Relaxed structures from a DFT study of As on O's site in Y2O3 (Ia-3)

They can include metastable forms and reference structures, such as a clean host or a free molecule. Learned potentials proposed many of the starting structures, and made any amorphous part.

A periodic cell (AsO95Y64, charge +1), relaxed in r2SCAN:
160
Lattice="-10.6087 -10.6087 0 -10.6087 0 -10.6087 0 -10.6087 -10.6087" pbc="T T T"
O -12.066 -12.005 -20.236
O -14.864 -14.419 -19.863
O -17.268 -16.953 -19.773
Y -12.989 -10.662 -18.671
Y -13.605 -15.909 -18.566
Y -15.916 -13.257 -18.252
Y -10.585 -7.978 -18.215
O -17.264 -14.851 -17.418
O -14.566 -11.668 -17.42
O -16.871 -19.754 -17.336
O -14.885 -17.401 -17.288
O -11.729 -12.179 -17.342
O -9.187 -9.583 -17.306
O -19.524 -17.215 -17.17
O -12.255 -9.332 -17.15
O -14.417 -14.535 -16.978
Y -18.356 -18.739 -16.096
Y -10.736 -10.751 -16.066
Y -21.09 -15.938 -15.952
Y -13.265 -18.221 -15.911
Y -15.878 -15.872 -15.905
Y -10.616 -15.899 -15.908
Y -18.535 -13.601 -15.916
Y -13.315 -12.942 -15.912
Y -15.914 -10.617 -15.914
As -10.364 -8.181 -15.06
O -14.445 -19.846 -14.867
O -17.341 -17.244 -14.874
O -12.111 -14.532 -14.869
O -9.145 -11.884 -14.878
O -14.413 -9.25 -14.863
O -11.646 -17.402 -14.544
O -16.944 -14.409 -14.521
O -14.878 -12.102 -14.523
O -12.008 -11.672 -14.454
O -6.79 -9.502 -14.475
O -14.52 -16.958 -14.414
O -19.806 -14.89 -14.426
O -9.229 -14.826 -14.412
O -11.585 -6.885 -14.355
Y -15.906 -18.555 -13.604
Y -10.625 -13.251 -13.6
Y -12.912 -15.913 -13.259
Y -13.589 -10.608 -13.252
Y -2.985 -10.615 -13.264
Y -18.212 -15.917 -13.243
Y -8.271 -10.627 -13.223
Y -12.913 -5.293 -13.232
Y -10.601 -18.568 -12.934
Y -15.906 -13.261 -12.901
Y -5.295 -13.268 -12.923
Y -10.652 -7.897 -12.456
O -11.98 -20.175 -12.125
O -9.225 -16.956 -12.129
O -14.529 -14.875 -12.09
O -17.282 -11.654 -12.09
O -6.695 -11.639 -12.146
O -11.654 -14.406 -11.987
O -20.151 -12.121 -11.988
O -9.561 -12.089 -11.988
O -12.019 -9.595 -11.984
O -14.876 -9.121 -11.975
O -4.262 -9.12 -12.005
O -6.335 -6.8 -11.974
O -9.205 -6.276 -11.974
O -11.642 -3.809 -11.982
O -12.1 -17.292 -11.669
O -6.785 -14.529 -11.654
O -3.823 -11.985 -11.651
O -17.396 -14.539 -11.635
O -14.406 -11.991 -11.642
O -9.092 -9.237 -11.634
O -12.16 -6.619 -11.51
Y -7.956 -18.228 -10.632
Y -15.889 -15.911 -10.593
Y -10.61 -15.928 -10.622
Y -13.26 -13.616 -10.596
Y -18.548 -12.915 -10.603
Y -7.959 -12.921 -10.616
Y -15.914 -10.622 -10.605
Y -5.312 -10.594 -10.627
Y -2.636 -8.297 -10.627
Y -7.906 -7.582 -10.551
Y -13.257 -2.99 -10.619
Y -10.62 -10.665 -10.549
Y -13.314 -8.332 -10.541
Y -10.591 -5.228 -10.531
O -9.142 -14.508 -9.618
O -17.408 -9.234 -9.567
O -6.792 -9.229 -9.557
O -14.429 -6.681 -9.552
O -3.791 -6.689 -9.552
O -12.105 -12.004 -9.534
O -9.089 -3.909 -9.523
O -9.569 -17.418 -9.274
O -6.352 -12.1 -9.258
O -1.024 -9.117 -9.269
O -14.855 -14.434 -9.21
O -16.943 -12.111 -9.215
O -3.947 -9.567 -9.165
O -11.641 -9.123 -9.205
O -9.562 -6.792 -9.203
O -11.978 -14.89 -9.106
O -9.225 -11.671 -9.097
O -14.536 -9.582 -9.093
O -6.661 -6.343 -9.084
O -11.99 -4.233 -9.09
O -9.223 -1.023 -9.101
Y -10.611 -13.281 -8.286
Y -5.282 -7.965 -8.29
Y -15.902 -7.944 -8.329
Y -10.596 -2.649 -8.313
Y -8.235 -15.851 -8.059
Y -18.199 -10.626 -7.956
Y -7.609 -10.608 -7.95
Y -12.916 -10.622 -7.918
Y -8.283 -5.3 -7.914
Y -2.967 -5.322 -7.939
Y -10.605 -7.956 -7.589
Y -5.288 -2.669 -7.597
O -14.525 -11.673 -6.77
O -9.225 -9.567 -6.793
O -11.992 -6.344 -6.794
O -6.673 -4.261 -6.766
O -9.543 -14.417 -6.683
O -11.647 -12.116 -6.668
O -6.338 -9.116 -6.68
O -4.226 -6.829 -6.667
O -1.333 -6.371 -6.749
O -9.555 -3.784 -6.665
O -6.798 -11.984 -6.359
O -12.101 -9.239 -6.325
O -9.114 -6.672 -6.323
O -3.794 -3.947 -6.339
O -6.786 -1.384 -6.339
Y -13.235 -12.952 -5.292
Y -10.596 -10.621 -5.296
Y -7.948 -8.303 -5.299
Y -2.642 -7.701 -5.339
Y -5.276 -5.317 -5.292
Y -7.948 -2.979 -5.291
Y -5.297 -0.026 -5.295
O -9.103 -12 -4.262
O -6.775 -6.683 -4.263
O -1.443 -3.998 -4.273
O -9.557 -9.126 -3.932
O -6.336 -3.811 -3.925
O -4.25 -1.506 -3.922
O -11.976 -11.687 -3.802
O -6.675 -9.567 -3.811
O -3.863 -6.378 -3.82
Y -10.582 -13.281 -3
Y -5.292 -7.965 -2.998
Y -8.287 -10.618 -2.657
Y -7.608 -5.303 -2.66
O -3.908 -4.259 -1.524
O -6.336 -6.791 -1.399
O -9.101 -9.235 -1.067
Y -10.592 -10.602 -0.021
Y -5.289 -5.31 -0.025

A periodic cell (AsO95Y64, charge +3), relaxed in r2SCAN:
160
Lattice="-10.6087 -10.6087 0 -10.6087 0 -10.6087 0 -10.6087 -10.6087" pbc="T T T"
O -12.116 -11.981 -20.173
O -14.88 -14.435 -19.839
O -17.271 -16.963 -19.723
Y -13.608 -15.914 -18.565
Y -12.975 -10.608 -18.613
Y -15.924 -13.268 -18.222
Y -10.626 -7.931 -18.229
O -17.287 -14.873 -17.398
O -14.556 -11.657 -17.408
O -16.907 -19.713 -17.316
O -14.885 -17.394 -17.296
O -11.723 -12.176 -17.318
O -9.185 -9.522 -17.314
O -12.08 -9.279 -16.974
O -19.723 -17.299 -16.941
O -14.411 -14.533 -16.949
Y -10.597 -10.746 -16.227
Y -18.391 -18.831 -16.054
Y -13.276 -18.227 -15.92
Y -15.902 -15.897 -15.905
Y -10.635 -15.901 -15.929
Y -18.573 -13.596 -15.913
Y -13.338 -12.946 -15.929
O -14.476 -19.836 -14.871
O -17.396 -17.274 -14.882
O -9.183 -11.925 -14.858
O -14.502 -9.213 -14.912
O -12.089 -14.455 -14.831
O -14.933 -12.114 -14.553
O -11.671 -17.379 -14.546
O -16.962 -14.415 -14.531
O -12.094 -11.463 -14.456
O -6.849 -9.531 -14.454
O -11.59 -6.806 -14.548
O -14.546 -16.961 -14.409
O -19.852 -14.872 -14.422
O -9.227 -14.862 -14.418
Y -15.925 -18.553 -13.593
Y -10.536 -13.365 -13.513
As -10.947 -10.451 -13.431
Y -18.212 -15.877 -13.271
Y -12.931 -15.912 -13.256
Y -13.94 -10.598 -13.283
Y -2.994 -10.601 -13.264
Y -12.935 -5.262 -13.286
Y -8.15 -10.785 -13.155
Y -10.615 -18.551 -12.929
Y -15.955 -13.286 -12.894
Y -5.25 -13.296 -12.929
Y -10.629 -7.69 -12.845
O -12.097 -9.506 -12.344
O -11.996 -20.156 -12.106
O -9.235 -16.94 -12.096
O -14.55 -14.868 -12.098
O -6.584 -11.696 -12.079
O -17.301 -11.64 -12.098
O -9.219 -6.272 -12.079
O -11.659 -14.427 -11.967
O -20.19 -12.095 -11.976
O -14.923 -9.1 -11.98
O -4.274 -9.106 -11.992
O -6.368 -6.784 -11.995
O -11.657 -3.814 -11.988
O -9.321 -12.359 -11.883
O -9.167 -9.235 -11.828
O -12.11 -17.28 -11.656
O -6.732 -14.574 -11.653
O -3.78 -11.988 -11.661
O -17.428 -14.521 -11.644
O -14.467 -11.99 -11.637
O -12.102 -6.679 -11.645
Y -10.627 -21.198 -10.616
Y -7.962 -18.224 -10.614
Y -10.613 -15.932 -10.589
Y -13.277 -13.616 -10.605
Y -18.587 -12.902 -10.61
Y -10.511 -10.738 -10.556
Y -15.957 -10.616 -10.577
Y -5.265 -10.608 -10.593
Y -13.296 -8.304 -10.596
Y -2.659 -8.277 -10.62
Y -7.949 -7.604 -10.617
Y -15.892 -5.332 -10.618
Y -5.316 -5.3 -10.603
Y -10.608 -5.25 -10.571
Y -13.266 -2.994 -10.607
Y -7.836 -13.048 -10.504
O -12.065 -11.998 -9.616
O -6.828 -9.236 -9.614
O -14.38 -6.706 -9.575
O -3.832 -6.672 -9.569
O -9.125 -3.909 -9.556
O -9.103 -14.58 -9.523
O -17.412 -9.231 -9.547
O -11.612 -9.157 -9.34
O -9.574 -6.797 -9.255
O -9.56 -17.423 -9.218
O -14.884 -14.415 -9.228
O -16.983 -12.096 -9.216
O -6.294 -12.069 -9.197
O -1.062 -9.107 -9.224
O -11.999 -14.874 -9.107
O -9.216 -11.682 -9.097
O -14.521 -9.563 -9.141
O -3.941 -9.543 -9.114
O -6.71 -6.354 -9.128
O -11.995 -4.26 -9.113
O -9.258 -1.011 -9.068
Y -10.608 -13.299 -8.288
Y -15.887 -7.946 -8.324
Y -5.32 -7.942 -8.307
Y -10.62 -2.669 -8.329
Y -18.211 -10.621 -7.971
Y -12.912 -10.623 -7.983
Y -7.619 -10.595 -7.964
Y -8.311 -5.303 -7.953
Y -3.009 -5.309 -7.957
Y -8.281 -15.928 -7.946
Y -10.625 -7.953 -7.642
Y -5.313 -2.661 -7.613
O -14.551 -11.639 -6.814
O -9.252 -9.55 -6.822
O -1.387 -6.367 -6.795
O -12.001 -6.344 -6.802
O -6.7 -4.256 -6.79
O -9.559 -14.426 -6.68
O -11.667 -12.107 -6.711
O -6.382 -9.102 -6.707
O -4.26 -6.813 -6.681
O -9.577 -3.781 -6.678
O -6.826 -11.985 -6.366
O -12.128 -9.229 -6.397
O -9.151 -6.667 -6.362
O -3.824 -3.923 -6.354
O -6.823 -1.366 -6.334
Y -5.369 -10.593 -5.361
Y -10.612 -15.88 -5.328
Y -13.264 -12.912 -5.32
Y -10.619 -10.606 -5.322
Y -7.993 -8.284 -5.314
Y -2.656 -7.634 -5.312
Y -5.304 -5.301 -5.315
Y -7.952 -3.005 -5.316
Y -5.294 -0.024 -5.309
O -9.131 -11.982 -4.264
O -6.812 -6.665 -4.271
O -1.506 -3.924 -4.272
O -9.591 -9.111 -3.941
O -6.353 -3.799 -3.931
O -4.269 -1.488 -3.94
O -11.998 -11.645 -3.831
O -6.706 -9.556 -3.826
O -3.907 -6.349 -3.83
Y -10.618 -13.246 -2.997
Y -5.353 -7.916 -3.027
Y -8.317 -10.597 -2.658
Y -7.608 -5.302 -2.643
O -3.903 -4.279 -1.494
O -6.357 -6.802 -1.385
O -9.127 -9.22 -1.048

A periodic cell (AsO95Y64, atomic moments summing to 0.7 μB), relaxed in r2SCAN:
160
Lattice="-10.6087 -10.6087 0 -10.6087 0 -10.6087 0 -10.6087 -10.6087" pbc="T T T"
O -12.076 -11.99 -20.226
O -17.289 -16.959 -19.751
O -14.879 -14.417 -19.844
Y -13.616 -15.907 -18.562
Y -12.973 -10.64 -18.642
Y -15.927 -13.252 -18.239
Y -10.569 -7.999 -18.211
O -9.171 -9.633 -17.51
O -16.838 -19.804 -17.364
O -17.275 -14.857 -17.415
O -11.732 -12.186 -17.362
O -14.567 -11.658 -17.418
O -14.886 -17.409 -17.287
O -19.559 -17.248 -17.131
O -12.195 -9.322 -17.098
O -14.422 -14.533 -16.973
Y -18.345 -18.785 -16.129
Y -10.647 -10.764 -16.107
Y -13.266 -18.225 -15.911
Y -15.885 -15.883 -15.908
Y -10.615 -15.899 -15.91
Y -18.557 -13.618 -15.912
Y -13.298 -12.932 -15.918
Y -15.912 -10.613 -15.906
Y -10.498 -5.419 -15.851
O -14.428 -19.854 -14.87
O -17.333 -17.269 -14.895
O -12.11 -14.536 -14.872
O -9.114 -11.928 -14.883
O -14.414 -9.249 -14.85
As -10.086 -8.441 -14.88
O -11.643 -17.406 -14.544
O -16.945 -14.425 -14.525
O -14.871 -12.106 -14.529
O -11.989 -11.678 -14.477
O -6.732 -9.538 -14.482
O -14.517 -16.962 -14.416
O -19.803 -14.885 -14.4
O -9.23 -14.842 -14.414
O -11.711 -6.755 -14.333
Y -15.907 -18.571 -13.615
Y -10.617 -13.245 -13.608
Y -12.906 -15.915 -13.262
Y -13.564 -10.607 -13.263
Y -8.32 -10.562 -13.254
Y -2.988 -10.618 -13.26
Y -18.216 -15.948 -13.249
Y -12.942 -5.262 -13.228
Y -10.602 -18.57 -12.929
Y -15.898 -13.277 -12.912
Y -5.322 -13.248 -12.916
Y -10.705 -7.837 -12.451
O -11.979 -20.178 -12.12
O -9.226 -16.96 -12.124
O -14.522 -14.887 -12.088
O -17.275 -11.67 -12.109
O -6.721 -11.61 -12.141
O -11.646 -14.41 -11.989
O -20.15 -12.118 -11.995
O -9.581 -12.064 -11.996
O -12.043 -9.579 -11.965
O -14.881 -9.127 -11.977
O -4.257 -9.116 -12.003
O -6.339 -6.822 -11.976
O -11.66 -3.775 -11.965
O -9.214 -6.247 -11.949
O -12.1 -17.294 -11.666
O -6.813 -14.517 -11.652
O -14.39 -12.002 -11.658
O -17.385 -14.562 -11.646
O -3.84 -11.972 -11.643
O -9.129 -9.21 -11.59
O -12.211 -6.575 -11.47
Y -7.958 -18.23 -10.622
Y -10.605 -15.926 -10.618
Y -5.313 -15.903 -10.618
Y -13.253 -13.625 -10.592
Y -18.545 -12.938 -10.623
Y -7.977 -12.898 -10.622
Y -21.196 -10.608 -10.622
Y -15.898 -10.638 -10.624
Y -10.629 -10.642 -10.552
Y -5.33 -10.582 -10.627
Y -2.637 -8.302 -10.621
Y -5.276 -5.318 -10.593
Y -13.279 -2.975 -10.606
Y -13.326 -8.323 -10.539
Y -7.928 -7.581 -10.549
Y -10.612 -5.217 -10.525
O -9.139 -14.507 -9.604
O -17.389 -9.243 -9.6
O -12.108 -12.01 -9.527
O -6.797 -9.221 -9.542
O -14.453 -6.675 -9.543
O -3.786 -6.697 -9.542
O -9.089 -3.919 -9.525
O -9.573 -17.415 -9.268
O -6.36 -12.096 -9.254
O -1.032 -9.118 -9.264
O -14.841 -14.459 -9.208
O -16.919 -12.151 -9.249
O -3.947 -9.57 -9.154
O -11.657 -9.116 -9.193
O -9.574 -6.784 -9.191
O -11.972 -14.9 -9.102
O -9.235 -11.668 -9.09
O -14.536 -9.589 -9.098
O -6.659 -6.346 -9.079
O -12.003 -4.218 -9.076
O -9.204 -1.061 -9.14
Y -10.611 -13.291 -8.268
Y -15.905 -7.954 -8.334
Y -5.275 -7.965 -8.272
Y -10.593 -2.646 -8.32
Y -8.27 -15.865 -8.025
Y -18.167 -10.653 -7.998
Y -12.916 -10.625 -7.92
Y -7.615 -10.608 -7.946
Y -8.285 -5.304 -7.917
Y -2.947 -5.348 -7.916
Y -10.613 -7.954 -7.588
Y -5.278 -2.692 -7.603
O -14.517 -11.692 -6.781
O -9.23 -9.563 -6.791
O -11.998 -6.341 -6.793
O -6.667 -4.28 -6.769
O -9.562 -14.445 -6.659
O -11.642 -12.108 -6.664
O -6.346 -9.117 -6.672
O -1.315 -6.393 -6.721
O -9.555 -3.786 -6.669
O -4.204 -6.843 -6.645
O -6.775 -1.409 -6.354
O -6.806 -11.988 -6.349
O -12.103 -9.238 -6.323
O -9.118 -6.674 -6.321
O -3.787 -3.959 -6.335
Y -13.228 -12.956 -5.29
Y -10.6 -10.619 -5.293
Y -7.953 -8.304 -5.295
Y -2.576 -7.687 -5.256
Y -5.271 -5.335 -5.287
Y -7.936 -2.994 -5.293
Y -5.29 -0.046 -5.3
O -9.106 -11.998 -4.264
O -6.791 -6.688 -4.259
O -1.444 -3.962 -4.262
O -9.56 -9.127 -3.927
O -6.335 -3.817 -3.921
O -4.242 -1.517 -3.918
O -11.977 -11.672 -3.801
O -6.68 -9.569 -3.809
O -3.916 -6.361 -3.787
Y -10.59 -13.28 -3
Y -5.297 -7.964 -2.99
Y -8.289 -10.623 -2.656
Y -7.61 -5.304 -2.658
O -3.953 -4.225 -1.491
O -6.343 -6.786 -1.386
O -9.103 -9.236 -1.064

A periodic cell (AsO95Y64, charge +2, atomic moments summing to 0.7 μB), relaxed in r2SCAN:
160
Lattice="-10.6087 -10.6087 0 -10.6087 0 -10.6087 0 -10.6087 -10.6087" pbc="T T T"
O -12.1 -11.985 -20.193
O -14.867 -14.417 -19.861
O -17.266 -16.955 -19.775
Y -13.611 -15.912 -18.565
Y -12.953 -10.63 -18.617
Y -15.906 -13.246 -18.246
Y -10.56 -7.943 -18.228
O -17.26 -14.837 -17.42
O -14.547 -11.647 -17.405
O -16.858 -19.757 -17.346
O -14.899 -17.398 -17.291
O -11.72 -12.184 -17.335
O -9.178 -9.559 -17.262
O -19.514 -17.191 -17.165
O -14.416 -14.531 -16.975
O -12.129 -9.3 -16.987
Y -18.314 -18.743 -16.13
Y -10.662 -10.855 -16.053
Y -13.278 -18.226 -15.913
Y -15.883 -15.867 -15.906
Y -10.626 -15.91 -15.907
Y -18.535 -13.591 -15.919
Y -13.318 -12.947 -15.899
As -10.404 -8.157 -15.164
O -14.461 -19.848 -14.86
O -17.359 -17.242 -14.871
O -12.115 -14.536 -14.862
O -9.115 -11.921 -14.852
O -14.433 -9.242 -14.877
O -11.662 -17.409 -14.542
O -16.955 -14.403 -14.525
O -14.88 -12.102 -14.524
O -6.822 -9.49 -14.485
O -14.536 -16.961 -14.414
O -19.825 -14.898 -14.445
O -9.235 -14.842 -14.414
O -11.988 -11.674 -14.449
O -11.607 -6.974 -14.402
Y -15.915 -18.553 -13.597
Y -10.624 -13.279 -13.58
Y -12.925 -15.92 -13.259
Y -13.604 -10.616 -13.26
Y -2.989 -10.613 -13.26
Y -18.218 -15.904 -13.249
Y -8.242 -10.663 -13.203
Y -12.932 -5.28 -13.227
Y -10.613 -18.569 -12.931
Y -15.918 -13.259 -12.903
Y -5.293 -13.272 -12.919
Y -10.68 -7.927 -12.479
O -11.991 -20.176 -12.102
O -9.234 -16.959 -12.128
O -14.542 -14.873 -12.095
O -17.297 -11.653 -12.092
O -6.675 -11.645 -12.127
O -11.667 -14.413 -11.982
O -20.174 -12.118 -11.978
O -9.554 -12.106 -11.98
O -12.024 -9.605 -12.004
O -14.88 -9.124 -11.986
O -4.269 -9.117 -11.99
O -6.351 -6.793 -11.981
O -9.231 -6.305 -12.023
O -11.653 -3.811 -11.987
O -12.109 -17.295 -11.661
O -6.785 -14.532 -11.653
O -3.818 -11.987 -11.653
O -9.102 -9.245 -11.675
O -17.413 -14.532 -11.639
O -14.418 -11.99 -11.649
O -12.159 -6.638 -11.546
Y -7.958 -18.229 -10.637
Y -15.908 -15.906 -10.602
Y -10.617 -15.926 -10.625
Y -13.273 -13.615 -10.603
Y -18.56 -12.912 -10.605
Y -7.952 -12.927 -10.603
Y -10.624 -10.675 -10.555
Y -15.924 -10.622 -10.614
Y -5.294 -10.603 -10.605
Y -2.647 -8.295 -10.614
Y -7.92 -7.589 -10.571
Y -13.262 -2.984 -10.61
Y -13.321 -8.339 -10.546
Y -10.599 -5.239 -10.548
O -9.149 -14.507 -9.621
O -17.415 -9.233 -9.567
O -6.8 -9.232 -9.57
O -14.423 -6.682 -9.56
O -3.812 -6.686 -9.559
O -12.113 -12.003 -9.545
O -9.104 -3.912 -9.537
O -9.563 -17.411 -9.274
O -14.87 -14.429 -9.217
O -16.956 -12.105 -9.217
O -6.35 -12.097 -9.247
O -11.645 -9.128 -9.217
O -1.034 -9.112 -9.215
O -9.575 -6.798 -9.223
O -11.987 -14.888 -9.108
O -9.229 -11.666 -9.102
O -14.54 -9.587 -9.104
O -3.934 -9.565 -9.125
O -6.686 -6.341 -9.102
O -11.995 -4.242 -9.103
O -9.239 -1.02 -9.085
Y -10.621 -13.27 -8.302
Y -5.316 -7.96 -8.308
Y -15.895 -7.944 -8.342
Y -10.604 -2.665 -8.321
Y -8.219 -15.835 -8.069
Y -18.2 -10.631 -7.963
Y -7.619 -10.606 -7.95
Y -2.988 -5.308 -7.96
Y -12.923 -10.623 -7.924
Y -8.299 -5.304 -7.927
Y -10.616 -7.958 -7.596
Y -5.3 -2.665 -7.604
O -14.536 -11.672 -6.771
O -9.235 -9.566 -6.794
O -1.356 -6.375 -6.757
O -12.002 -6.347 -6.794
O -6.687 -4.261 -6.776
O -9.545 -14.396 -6.698
O -11.658 -12.119 -6.673
O -6.35 -9.111 -6.683
O -4.276 -6.807 -6.69
O -9.57 -3.785 -6.668
O -6.799 -11.979 -6.36
O -12.112 -9.24 -6.331
O -9.124 -6.674 -6.335
O -3.807 -3.944 -6.343
O -6.8 -1.386 -6.339
Y -10.504 -15.874 -5.396
Y -2.755 -7.656 -5.369
Y -13.248 -12.947 -5.296
Y -10.606 -10.619 -5.299
Y -5.326 -10.618 -5.303
Y -7.963 -8.3 -5.3
Y -5.309 -5.298 -5.296
Y -7.951 -2.999 -5.295
Y -5.299 -0.037 -5.292
O -9.112 -12.001 -4.258
O -6.785 -6.681 -4.263
O -1.457 -4.01 -4.277
O -9.571 -9.126 -3.93
O -6.344 -3.809 -3.922
O -4.258 -1.507 -3.92
O -11.985 -11.689 -3.803
O -6.69 -9.564 -3.807
O -3.871 -6.37 -3.834
Y -10.591 -13.276 -3
Y -5.313 -7.966 -2.996
Y -8.304 -10.614 -2.654
Y -7.617 -5.306 -2.655
O -3.909 -4.262 -1.521
O -6.339 -6.791 -1.397
O -9.118 -9.236 -1.055
Y -10.605 -10.6 -0.01
Y -5.293 -5.309 -0.021

A periodic cell (AsO95Y64, charge +5), relaxed in r2SCAN:
160
Lattice="-10.6087 -10.6087 0 -10.6087 0 -10.6087 0 -10.6087 -10.6087" pbc="T T T"
O -12.132 -11.988 -20.161
O -14.893 -14.434 -19.845
O -17.29 -16.951 -19.733
Y -13.619 -15.913 -18.568
Y -12.968 -10.614 -18.6
Y -15.923 -13.284 -18.213
Y -10.613 -7.94 -18.222
O -17.292 -14.875 -17.402
O -14.552 -11.669 -17.402
O -16.883 -19.724 -17.335
O -14.897 -17.388 -17.293
O -11.713 -12.193 -17.292
O -9.157 -9.521 -17.282
O -19.71 -17.282 -16.965
O -14.417 -14.531 -16.956
O -12.029 -9.32 -16.917
Y -10.534 -10.796 -16.257
Y -18.341 -18.768 -16.113
Y -13.285 -18.226 -15.916
Y -15.906 -15.884 -15.901
Y -18.581 -13.593 -15.913
Y -13.362 -12.96 -15.95
O -14.473 -19.834 -14.86
O -17.386 -17.252 -14.871
O -12.11 -14.491 -14.868
O -14.462 -9.242 -14.896
O -9.148 -11.922 -14.809
O -11.547 -6.864 -14.552
O -11.674 -17.388 -14.546
O -16.958 -14.395 -14.53
O -14.888 -12.121 -14.541
O -6.822 -9.474 -14.489
O -14.543 -16.949 -14.407
O -19.848 -14.878 -14.428
O -9.208 -14.918 -14.449
O -11.981 -11.548 -14.275
Y -10.607 -13.511 -13.654
Y -15.901 -18.521 -13.589
As -10.873 -10.484 -13.394
Y -18.201 -15.854 -13.262
Y -13.917 -10.622 -13.254
Y -3.005 -10.611 -13.262
Y -12.942 -5.274 -13.28
Y -12.941 -15.946 -13.24
Y -8.059 -10.646 -13.243
Y -10.62 -18.571 -12.93
Y -15.947 -13.286 -12.88
Y -5.277 -13.315 -12.938
Y -10.587 -7.651 -12.811
O -10.148 -11.674 -12.296
O -11.973 -9.693 -12.255
O -12.012 -20.17 -12.094
O -9.241 -16.953 -12.101
O -14.513 -14.854 -12.083
O -17.299 -11.642 -12.089
O -9.21 -6.238 -12.058
O -11.593 -14.432 -11.983
O -20.192 -12.106 -11.964
O -6.761 -11.745 -12.048
O -14.881 -9.103 -11.982
O -4.303 -9.125 -11.985
O -6.35 -6.766 -11.992
O -11.676 -3.83 -11.978
O -9.132 -9.186 -11.866
O -12.119 -17.293 -11.65
O -6.787 -14.562 -11.654
O -3.853 -11.996 -11.663
O -12.095 -6.715 -11.65
O -17.407 -14.517 -11.63
O -14.468 -11.988 -11.619
Y -7.97 -18.234 -10.618
Y -10.618 -15.959 -10.586
Y -15.896 -15.895 -10.594
Y -13.245 -13.585 -10.606
Y -18.585 -12.908 -10.603
Y -15.963 -10.617 -10.571
Y -5.273 -10.598 -10.586
Y -0.021 -10.597 -10.61
Y -13.35 -8.265 -10.57
Y -2.662 -8.292 -10.612
Y -7.915 -7.571 -10.603
Y -15.916 -5.323 -10.621
Y -13.285 -2.991 -10.609
Y -7.798 -13.033 -10.454
Y -10.618 -5.247 -10.549
Y -10.549 -10.503 -10.346
O -9.112 -14.543 -9.569
O -12.048 -11.92 -9.578
O -6.838 -9.245 -9.611
O -14.41 -6.683 -9.582
O -3.82 -6.68 -9.56
O -17.42 -9.23 -9.549
O -9.13 -3.92 -9.549
O -11.697 -9.045 -9.264
O -9.57 -6.817 -9.25
O -9.563 -17.42 -9.216
O -14.848 -14.4 -9.231
O -16.978 -12.098 -9.21
O -6.313 -12.119 -9.212
O -9.175 -11.69 -9.21
O -1.072 -9.113 -9.201
O -11.986 -14.849 -9.113
O -3.953 -9.57 -9.112
O -14.543 -9.549 -9.128
O -6.691 -6.347 -9.122
O -12.01 -4.258 -9.111
O -9.264 -1.016 -9.049
Y -10.623 -13.282 -8.293
Y -15.908 -7.931 -8.328
Y -5.309 -7.94 -8.299
Y -10.62 -2.682 -8.326
Y -8.291 -15.91 -7.964
Y -18.2 -10.629 -7.971
Y -8.297 -5.305 -7.954
Y -2.99 -5.311 -7.957
Y -12.957 -10.604 -7.927
Y -7.606 -10.59 -7.944
Y -10.625 -7.933 -7.6
Y -5.302 -2.672 -7.617
O -9.262 -9.583 -6.851
O -14.554 -11.653 -6.799
O -1.375 -6.385 -6.797
O -12.008 -6.342 -6.802
O -6.689 -4.264 -6.79
O -9.567 -14.418 -6.698
O -11.676 -12.108 -6.7
O -6.374 -9.118 -6.705
O -4.243 -6.827 -6.681
O -9.57 -3.785 -6.669
O -6.815 -11.987 -6.371
O -12.129 -9.227 -6.363
O -9.135 -6.683 -6.362
O -3.816 -3.937 -6.354
O -6.82 -1.369 -6.321
Y -10.605 -15.882 -5.331
Y -13.266 -12.931 -5.305
Y -15.883 -10.632 -5.327
Y -10.627 -10.619 -5.304
Y -5.359 -10.601 -5.344
Y -7.982 -8.305 -5.308
Y -2.643 -7.65 -5.313
Y -10.622 -5.341 -5.348
Y -5.287 -5.323 -5.319
Y -7.919 -3.026 -5.322
O -9.137 -11.991 -4.257
O -6.795 -6.695 -4.28
O -1.508 -3.951 -4.263
O -9.582 -9.117 -3.944
O -6.348 -3.835 -3.927
O -4.297 -1.491 -3.929
O -12.01 -11.666 -3.817
O -6.69 -9.573 -3.822
O -3.887 -6.374 -3.833
Y -10.617 -13.259 -2.984
Y -5.337 -7.936 -3.03
Y -8.316 -10.61 -2.652
Y -7.602 -5.351 -2.655
O -3.927 -4.281 -1.512
O -6.347 -6.814 -1.387
O -9.138 -9.231 -1.045
